Relaxed structures: TaW2MoS8

In TaW2MoS8, one S atom in 16 (next to 2 Ta and 1 W) was replaced by P, Cl or As. All runs used one cell of 24 atoms, in which the atoms and the lattice relaxed.

P substituting for S (next to 2 Ta and 1 W) in TaW2MoS8 (Pmm2), 1 in 16, relaxed in r2SCAN+D3(BJ):
24
Lattice="-6.4337 0 0 3.2168 0.0094 5.5633 0 12.2452 0.0201" pbc="T T T"
S -4.825 1.551 0.923
S -1.608 1.552 0.917
W -4.825 6.116 0.93
W -1.608 6.107 0.856
S -4.825 10.719 0.949
S -1.608 10.718 0.95
S -3.207 4.586 1.85
S -0.01 4.586 1.85
S -3.209 7.648 1.846
S -0.008 7.648 1.846
W -3.216 0.016 1.854
W 0 0.016 1.854
S -3.22 1.558 3.698
S 0.003 1.558 3.698
S -3.215 10.72 3.719
S -0.002 10.72 3.719
Ta -3.26 6.117 3.785
Ta 0.044 6.117 3.785
Mo -1.608 0.019 4.623
Mo 1.608 0.015 4.623
P 1.608 4.465 4.668
S -1.608 4.558 4.671
S -1.608 7.696 4.677
S 1.608 7.759 4.668

P substituting for S (next to 2 Ta and 1 W) in TaW2MoS8 (Pmm2), 1 in 16, relaxed in PBE+D3(BJ):
24
Lattice="-6.3929 0 0 3.1964 0.0073 5.5317 0 11.961 0.0158" pbc="T T T"
S -4.795 1.567 0.915
S -1.598 1.568 0.904
W -4.795 5.973 0.934
W -1.598 5.958 0.863
S -4.795 10.425 0.936
S -1.598 10.422 0.938
W -3.196 0.018 1.843
W -0.001 0.018 1.843
S -3.19 4.421 1.84
S -0.007 4.421 1.84
S -3.187 7.526 1.831
S -0.01 7.526 1.831
S -3.202 1.571 3.683
S 0.006 1.571 3.683
Ta -3.235 5.976 3.744
Ta 0.038 5.976 3.744
S -3.193 10.424 3.696
S -0.003 10.424 3.696
Mo -1.598 0.02 4.598
Mo 1.598 0.012 4.597
P 1.598 4.3 4.645
S -1.598 4.401 4.646
S -1.598 7.565 4.646
S 1.598 7.616 4.642

Cl substituting for S (next to 2 Ta and 1 W) in TaW2MoS8 (Pmm2), 1 in 16, relaxed in r2SCAN+D3(BJ):
24
Lattice="-6.4019 0 0 3.201 -0.0022 5.5544 0 12.3075 -0.0048" pbc="T T T"
S -4.801 1.532 0.929
S -1.6 1.53 0.93
W -4.801 6.178 0.918
W -1.6 6.173 0.949
S -4.801 10.751 0.922
S -1.6 10.752 0.922
S -3.206 4.614 1.829
S 0.006 4.614 1.829
S -3.192 7.733 1.832
S -0.009 7.733 1.832
W -3.202 12.293 1.852
W 0.001 12.293 1.852
S -3.2 1.532 3.697
S -0.001 1.532 3.697
Ta -3.173 6.179 3.693
Ta -0.028 6.179 3.693
S -3.202 10.748 3.693
S 0.001 10.748 3.693
Cl 1.6 4.534 4.648
S 1.6 7.699 4.648
S -1.6 7.755 4.637
Mo -1.6 12.293 4.618
Mo 1.6 12.293 4.617
S -1.6 4.592 4.652

Cl substituting for S (next to 2 Ta and 1 W) in TaW2MoS8 (Pmm2), 1 in 16, relaxed in PBE+D3(BJ):
24
Lattice="-6.369 0 0 3.1845 -0.0022 5.5254 0 12.0734 -0.0049" pbc="T T T"
S -4.777 1.542 0.921
S -1.592 1.539 0.924
W -4.777 6.062 0.913
W -1.592 6.059 0.942
S -4.777 10.5 0.914
S -1.592 10.501 0.914
S -3.19 4.482 1.819
S 0.006 4.482 1.819
S -3.176 7.633 1.822
S -0.008 7.633 1.822
W -3.186 12.056 1.841
W 0.001 12.056 1.841
S -3.183 1.539 3.68
S -0.002 1.539 3.68
Ta -3.159 6.063 3.674
Ta -0.026 6.063 3.674
S -3.185 10.5 3.677
S 0.001 10.5 3.677
Cl 1.592 4.415 4.625
S -1.592 4.459 4.628
S 1.592 7.607 4.625
S -1.592 7.656 4.614
Mo -1.592 12.056 4.595
Mo 1.592 12.056 4.594

As substituting for S (next to 2 Ta and 1 W) in TaW2MoS8 (Pmm2), 1 in 16, relaxed in r2SCAN+D3(BJ):
24
Lattice="-6.4205 0 0 3.2103 -0.0008 5.5633 0 12.3549 -0.0016" pbc="T T T"
W -1.605 6.19 0.845
S -4.815 1.535 0.928
S -1.605 1.532 0.928
W -4.815 6.198 0.94
S -4.815 10.806 0.927
S -1.605 10.806 0.926
S -3.202 4.666 1.84
S -0.008 4.666 1.84
S -3.19 7.738 1.832
S -0.02 7.738 1.832
W -3.211 12.347 1.856
W 0 12.347 1.856
S -3.209 1.533 3.702
S -0.002 1.533 3.702
S -3.21 10.802 3.699
S 0 10.802 3.699
Ta -3.269 6.217 3.752
Ta 0.058 6.217 3.752
Mo -1.605 12.345 4.626
Mo 1.605 12.346 4.625
As 1.605 4.346 4.653
S -1.605 4.657 4.665
S -1.605 7.763 4.655
S 1.605 7.831 4.658

As substituting for S (next to 2 Ta and 1 W) in TaW2MoS8 (Pmm2), 1 in 16, relaxed in PBE+D3(BJ):
24
Lattice="-6.3739 0 0 3.187 -0.0044 5.5309 0 12.0966 -0.0097" pbc="T T T"
S -1.593 1.548 0.92
S -4.78 1.552 0.922
W -4.78 6.067 0.927
W -1.593 6.062 0.852
S -4.78 10.535 0.911
S -1.593 10.535 0.911
S -3.183 4.514 1.823
S -0.004 4.514 1.823
S -3.167 7.628 1.819
S -0.02 7.628 1.819
W -3.188 12.09 1.838
W 0.001 12.09 1.838
S -3.186 1.546 3.687
S -0.001 1.546 3.687
Ta -3.239 6.088 3.713
Ta 0.052 6.088 3.713
S -3.186 10.531 3.672
S -0.001 10.531 3.672
As 1.593 4.18 4.621
S -1.593 4.501 4.632
S -1.593 7.649 4.622
S 1.593 7.708 4.629
Mo -1.593 12.086 4.594
Mo 1.593 12.085 4.592
